Relaxed structures: Pd6CuAuIn2

Biaxial strain was applied to Pd6CuAuIn2 in the (001) plane. Positive strain is tensile. Indices refer to the conventional cell of the ordered crystal (P-1). The atoms and the rest of the lattice relaxed, so that the only stress is the imposed one.

Pd6CuAuIn2 (P-1), relaxed in r2SCAN:
{"group": "P-1", "cell": {"a": 4.725, "b": 7.637, "c": 9.465, "alpha": 85.68, "beta": 76.03, "gamma": 72.05}, "sites": [["Au", "2i", 0.1441, 0.7046, 0.3754], ["Cu", "2i", 0.1455, 0.7118, 0.876], ["In", "2i", 0.3502, 0.2959, 0.8768], ["In", "2i", 0.3541, 0.2955, 0.3724], ["Pd", "2i", 0.0509, 0.8983, 0.1195], ["Pd", "2i", 0.0511, 0.8985, 0.6318], ["Pd", "2i", 0.2476, 0.4994, 0.1183], ["Pd", "2i", 0.2487, 0.5058, 0.6333], ["Pd", "2i", 0.4449, 0.1088, 0.1242], ["Pd", "2i", 0.4513, 0.1024, 0.6254]]}

Pd6CuAuIn2 (P-1), relaxed in PBEsol:
{"group": "P-1", "cell": {"a": 4.706, "b": 7.56, "c": 9.41, "alpha": 85.62, "beta": 75.68, "gamma": 71.92}, "sites": [["Au", "2i", 0.0201, 0.7053, 0.6248], ["Cu", "2i", 0.4792, 0.2882, 0.8759], ["In", "2i", 0.2277, 0.2962, 0.6275], ["In", "2i", 0.2745, 0.7034, 0.877], ["Pd", "2i", 0.0702, 0.1081, 0.8758], ["Pd", "2i", 0.1323, 0.5001, 0.1191], ["Pd", "2i", 0.1807, 0.8995, 0.369], ["Pd", "2i", 0.329, 0.1002, 0.12], ["Pd", "2i", 0.38, 0.5053, 0.3678], ["Pd", "2i", 0.4239, 0.8982, 0.6255]]}

Pd6CuAuIn2 (P-1), relaxed in HSE06:
{"group": "P-1", "cell": {"a": 4.706, "b": 7.692, "c": 9.433, "alpha": 86.14, "beta": 77.31, "gamma": 72.24}, "sites": [["Au", "2i", 0.1442, 0.7042, 0.3753], ["Cu", "2i", 0.1467, 0.7104, 0.8758], ["In", "2i", 0.3527, 0.2947, 0.3734], ["In", "2i", 0.3529, 0.2943, 0.8762], ["Pd", "2i", 0.051, 0.8965, 0.1197], ["Pd", "2i", 0.0526, 0.8977, 0.6312], ["Pd", "2i", 0.2472, 0.4989, 0.1188], ["Pd", "2i", 0.2499, 0.505, 0.6327], ["Pd", "2i", 0.4445, 0.1088, 0.1245], ["Pd", "2i", 0.4514, 0.1027, 0.6253]]}

Pd6CuAuIn2 (P-1), -1.6% biaxial strain in the (001) plane, relaxed in r2SCAN:
{"group": "P-1", "cell": {"a": 4.649, "b": 7.515, "c": 9.577, "alpha": 85.86, "beta": 76.63, "gamma": 72.04}, "sites": [["Au", "2i", 0.1448, 0.7039, 0.3756], ["Cu", "2i", 0.1457, 0.7107, 0.8762], ["In", "2i", 0.35, 0.2963, 0.877], ["In", "2i", 0.3541, 0.295, 0.3726], ["Pd", "2i", 0.0502, 0.899, 0.632], ["Pd", "2i", 0.0514, 0.899, 0.1194], ["Pd", "2i", 0.2476, 0.5056, 0.6338], ["Pd", "2i", 0.2494, 0.4986, 0.1185], ["Pd", "2i", 0.4452, 0.1089, 0.1242], ["Pd", "2i", 0.4511, 0.1021, 0.6254]]}

Pd6CuAuIn2 (P-1), -1.6% biaxial strain in the (001) plane, relaxed in PBEsol:
{"group": "P-1", "cell": {"a": 4.631, "b": 7.439, "c": 9.532, "alpha": 85.72, "beta": 75.96, "gamma": 71.92}, "sites": [["Au", "2i", 0.0211, 0.7046, 0.6247], ["Cu", "2i", 0.4788, 0.2894, 0.8761], ["In", "2i", 0.2279, 0.2956, 0.6273], ["In", "2i", 0.2746, 0.703, 0.8772], ["Pd", "2i", 0.0705, 0.1081, 0.8758], ["Pd", "2i", 0.1303, 0.5011, 0.1193], ["Pd", "2i", 0.1801, 0.8997, 0.3687], ["Pd", "2i", 0.3285, 0.0997, 0.1199], ["Pd", "2i", 0.3794, 0.5051, 0.3674], ["Pd", "2i", 0.4242, 0.8984, 0.6256]]}

Pd6CuAuIn2 (P-1), -1.6% biaxial strain in the (001) plane, relaxed in HSE06:
{"group": "P-1", "cell": {"a": 4.632, "b": 7.568, "c": 9.532, "alpha": 86.34, "beta": 77.94, "gamma": 72.24}, "sites": [["Au", "2i", 0.145, 0.7037, 0.3754], ["Cu", "2i", 0.1467, 0.7097, 0.876], ["In", "2i", 0.3523, 0.2948, 0.8763], ["In", "2i", 0.3528, 0.2943, 0.3736], ["Pd", "2i", 0.0514, 0.8973, 0.1197], ["Pd", "2i", 0.0516, 0.8982, 0.6314], ["Pd", "2i", 0.2486, 0.5051, 0.633], ["Pd", "2i", 0.2489, 0.4983, 0.119], ["Pd", "2i", 0.4448, 0.1088, 0.1244], ["Pd", "2i", 0.4513, 0.1022, 0.6254]]}

Pd6CuAuIn2 (P-1), -0.8% biaxial strain in the (001) plane, relaxed in r2SCAN:
{"group": "P-1", "cell": {"a": 4.687, "b": 7.576, "c": 9.521, "alpha": 85.77, "beta": 76.32, "gamma": 72.05}, "sites": [["Au", "2i", 0.1444, 0.7043, 0.3755], ["Cu", "2i", 0.1457, 0.7112, 0.8761], ["In", "2i", 0.3502, 0.2961, 0.8769], ["In", "2i", 0.3541, 0.2952, 0.3725], ["Pd", "2i", 0.0507, 0.8987, 0.6319], ["Pd", "2i", 0.0511, 0.8987, 0.1195], ["Pd", "2i", 0.2481, 0.5057, 0.6335], ["Pd", "2i", 0.2485, 0.4991, 0.1184], ["Pd", "2i", 0.445, 0.1089, 0.1242], ["Pd", "2i", 0.4512, 0.1022, 0.6254]]}

Pd6CuAuIn2 (P-1), -0.8% biaxial strain in the (001) plane, relaxed in PBEsol:
{"group": "P-1", "cell": {"a": 4.669, "b": 7.499, "c": 9.471, "alpha": 85.67, "beta": 75.82, "gamma": 71.92}, "sites": [["Au", "2i", 0.0207, 0.705, 0.6247], ["Cu", "2i", 0.479, 0.2889, 0.876], ["In", "2i", 0.2278, 0.2959, 0.6275], ["In", "2i", 0.2745, 0.7032, 0.8771], ["Pd", "2i", 0.0703, 0.1081, 0.8758], ["Pd", "2i", 0.1313, 0.5006, 0.1192], ["Pd", "2i", 0.1803, 0.8995, 0.3689], ["Pd", "2i", 0.3287, 0.0999, 0.12], ["Pd", "2i", 0.3796, 0.5051, 0.3677], ["Pd", "2i", 0.4241, 0.8984, 0.6256]]}

Pd6CuAuIn2 (P-1), -0.8% biaxial strain in the (001) plane, relaxed in HSE06:
{"group": "P-1", "cell": {"a": 4.669, "b": 7.629, "c": 9.483, "alpha": 86.25, "beta": 77.62, "gamma": 72.24}, "sites": [["Au", "2i", 0.1445, 0.704, 0.3754], ["Cu", "2i", 0.1468, 0.7101, 0.8759], ["In", "2i", 0.3527, 0.2945, 0.3735], ["In", "2i", 0.3527, 0.2945, 0.8762], ["Pd", "2i", 0.0511, 0.897, 0.1197], ["Pd", "2i", 0.0522, 0.8978, 0.6313], ["Pd", "2i", 0.2479, 0.4987, 0.1189], ["Pd", "2i", 0.2493, 0.505, 0.6328], ["Pd", "2i", 0.4445, 0.1089, 0.1245], ["Pd", "2i", 0.4515, 0.1024, 0.6254]]}

Pd6CuAuIn2 (P-1), +0.8% biaxial strain in the (001) plane, relaxed in r2SCAN:
{"group": "P-1", "cell": {"a": 4.763, "b": 7.698, "c": 9.41, "alpha": 85.59, "beta": 75.76, "gamma": 72.05}, "sites": [["Au", "2i", 0.1437, 0.705, 0.3754], ["Cu", "2i", 0.1452, 0.7124, 0.8759], ["In", "2i", 0.3502, 0.2957, 0.8768], ["In", "2i", 0.3543, 0.2958, 0.3724], ["Pd", "2i", 0.0508, 0.8981, 0.1195], ["Pd", "2i", 0.0515, 0.8984, 0.6317], ["Pd", "2i", 0.2468, 0.4999, 0.1182], ["Pd", "2i", 0.2492, 0.506, 0.6332], ["Pd", "2i", 0.4449, 0.1088, 0.1243], ["Pd", "2i", 0.4512, 0.1027, 0.6253]]}

Pd6CuAuIn2 (P-1), +0.8% biaxial strain in the (001) plane, relaxed in PBEsol:
{"group": "P-1", "cell": {"a": 4.744, "b": 7.62, "c": 9.352, "alpha": 85.57, "beta": 75.51, "gamma": 71.92}, "sites": [["Au", "2i", 0.0198, 0.7057, 0.6248], ["Cu", "2i", 0.4796, 0.2876, 0.8758], ["In", "2i", 0.2277, 0.2965, 0.6276], ["In", "2i", 0.2746, 0.7037, 0.877], ["Pd", "2i", 0.0702, 0.108, 0.8757], ["Pd", "2i", 0.1333, 0.4995, 0.1189], ["Pd", "2i", 0.181, 0.8994, 0.3691], ["Pd", "2i", 0.3291, 0.1003, 0.12], ["Pd", "2i", 0.3803, 0.5054, 0.3679], ["Pd", "2i", 0.424, 0.898, 0.6254]]}

Pd6CuAuIn2 (P-1), +0.8% biaxial strain in the (001) plane, relaxed in HSE06:
{"group": "P-1", "cell": {"a": 4.744, "b": 7.752, "c": 9.384, "alpha": 86.02, "beta": 76.97, "gamma": 72.24}, "sites": [["Au", "2i", 0.1439, 0.7045, 0.3753], ["Cu", "2i", 0.1466, 0.7107, 0.8757], ["In", "2i", 0.3528, 0.2949, 0.3733], ["In", "2i", 0.353, 0.2941, 0.8762], ["Pd", "2i", 0.0509, 0.8962, 0.1197], ["Pd", "2i", 0.053, 0.8975, 0.6311], ["Pd", "2i", 0.2464, 0.4992, 0.1187], ["Pd", "2i", 0.2505, 0.5049, 0.6325], ["Pd", "2i", 0.4445, 0.1087, 0.1245], ["Pd", "2i", 0.4513, 0.103, 0.6253]]}

Pd6CuAuIn2 (P-1), +1.6% biaxial strain in the (001) plane, relaxed in r2SCAN:
{"group": "P-1", "cell": {"a": 4.8, "b": 7.759, "c": 9.355, "alpha": 85.51, "beta": 75.5, "gamma": 72.05}, "sites": [["Au", "2i", 0.1434, 0.7053, 0.3754], ["Cu", "2i", 0.1449, 0.713, 0.8758], ["In", "2i", 0.3501, 0.2956, 0.8767], ["In", "2i", 0.3544, 0.2962, 0.3723], ["Pd", "2i", 0.0506, 0.8978, 0.1195], ["Pd", "2i", 0.0518, 0.8983, 0.6316], ["Pd", "2i", 0.2458, 0.5005, 0.118], ["Pd", "2i", 0.2497, 0.5061, 0.6331], ["Pd", "2i", 0.445, 0.1087, 0.1243], ["Pd", "2i", 0.4511, 0.1029, 0.6253]]}

Pd6CuAuIn2 (P-1), +1.6% biaxial strain in the (001) plane, relaxed in PBEsol:
{"group": "P-1", "cell": {"a": 4.782, "b": 7.681, "c": 9.294, "alpha": 85.52, "beta": 75.32, "gamma": 71.92}, "sites": [["Au", "2i", 0.0195, 0.706, 0.6247], ["Cu", "2i", 0.48, 0.2869, 0.8757], ["In", "2i", 0.2278, 0.2969, 0.6277], ["In", "2i", 0.2747, 0.7039, 0.877], ["Pd", "2i", 0.0703, 0.1079, 0.8757], ["Pd", "2i", 0.1342, 0.4989, 0.1188], ["Pd", "2i", 0.1812, 0.8995, 0.3691], ["Pd", "2i", 0.3293, 0.1005, 0.12], ["Pd", "2i", 0.3807, 0.5057, 0.3679], ["Pd", "2i", 0.4241, 0.8978, 0.6254]]}

Pd6CuAuIn2 (P-1), +1.6% biaxial strain in the (001) plane, relaxed in HSE06:
{"group": "P-1", "cell": {"a": 4.782, "b": 7.814, "c": 9.335, "alpha": 85.91, "beta": 76.65, "gamma": 72.24}, "sites": [["Au", "2i", 0.1436, 0.7047, 0.3753], ["Cu", "2i", 0.1464, 0.711, 0.8756], ["In", "2i", 0.3529, 0.294, 0.8762], ["In", "2i", 0.3529, 0.2951, 0.3732], ["Pd", "2i", 0.0508, 0.8958, 0.1197], ["Pd", "2i", 0.0533, 0.8973, 0.6311], ["Pd", "2i", 0.2456, 0.4995, 0.1187], ["Pd", "2i", 0.2511, 0.5049, 0.6324], ["Pd", "2i", 0.4446, 0.1086, 0.1245], ["Pd", "2i", 0.4511, 0.1033, 0.6253]]}

Pd6CuAuIn2 (P-1), +1.6% biaxial strain in the (001) plane, other dimensions held, relaxed in r2SCAN:
{"group": "P-1", "cell": {"a": 4.801, "b": 7.759, "c": 9.475, "alpha": 85.61, "beta": 75.79, "gamma": 72.05}, "sites": [["Au", "2i", 0.1436, 0.7052, 0.3754], ["Cu", "2i", 0.1444, 0.7136, 0.8759], ["In", "2i", 0.3507, 0.2954, 0.8768], ["In", "2i", 0.3542, 0.2954, 0.3723], ["Pd", "2i", 0.0507, 0.8979, 0.1195], ["Pd", "2i", 0.0517, 0.8982, 0.6317], ["Pd", "2i", 0.2461, 0.5001, 0.118], ["Pd", "2i", 0.2494, 0.5061, 0.6333], ["Pd", "2i", 0.445, 0.1091, 0.1243], ["Pd", "2i", 0.4509, 0.1031, 0.6253]]}

Pd6CuAuIn2 (P-1), +1.6% biaxial strain in the (001) plane, other dimensions held, relaxed in PBEsol:
{"group": "P-1", "cell": {"a": 4.782, "b": 7.681, "c": 9.419, "alpha": 85.56, "beta": 75.46, "gamma": 71.92}, "sites": [["Au", "2i", 0.0196, 0.706, 0.6248], ["Cu", "2i", 0.4803, 0.2864, 0.8758], ["In", "2i", 0.2276, 0.2962, 0.6276], ["In", "2i", 0.2741, 0.704, 0.877], ["Pd", "2i", 0.0703, 0.1082, 0.8757], ["Pd", "2i", 0.1338, 0.4993, 0.1188], ["Pd", "2i", 0.181, 0.8994, 0.3691], ["Pd", "2i", 0.3292, 0.1004, 0.1201], ["Pd", "2i", 0.3806, 0.5055, 0.3678], ["Pd", "2i", 0.4243, 0.8976, 0.6254]]}

Pd6CuAuIn2 (P-1), +1.6% biaxial strain in the (001) plane, other dimensions held, relaxed in HSE06:
{"group": "P-1", "cell": {"a": 4.782, "b": 7.814, "c": 9.442, "alpha": 86.07, "beta": 77.06, "gamma": 72.24}, "sites": [["Au", "2i", 0.1438, 0.7047, 0.3753], ["Cu", "2i", 0.1461, 0.7115, 0.8757], ["In", "2i", 0.3526, 0.2944, 0.3733], ["In", "2i", 0.3535, 0.2936, 0.8762], ["Pd", "2i", 0.0509, 0.8958, 0.1197], ["Pd", "2i", 0.0533, 0.8971, 0.631], ["Pd", "2i", 0.2459, 0.4994, 0.1186], ["Pd", "2i", 0.2508, 0.505, 0.6326], ["Pd", "2i", 0.4446, 0.1089, 0.1245], ["Pd", "2i", 0.451, 0.1035, 0.6253]]}
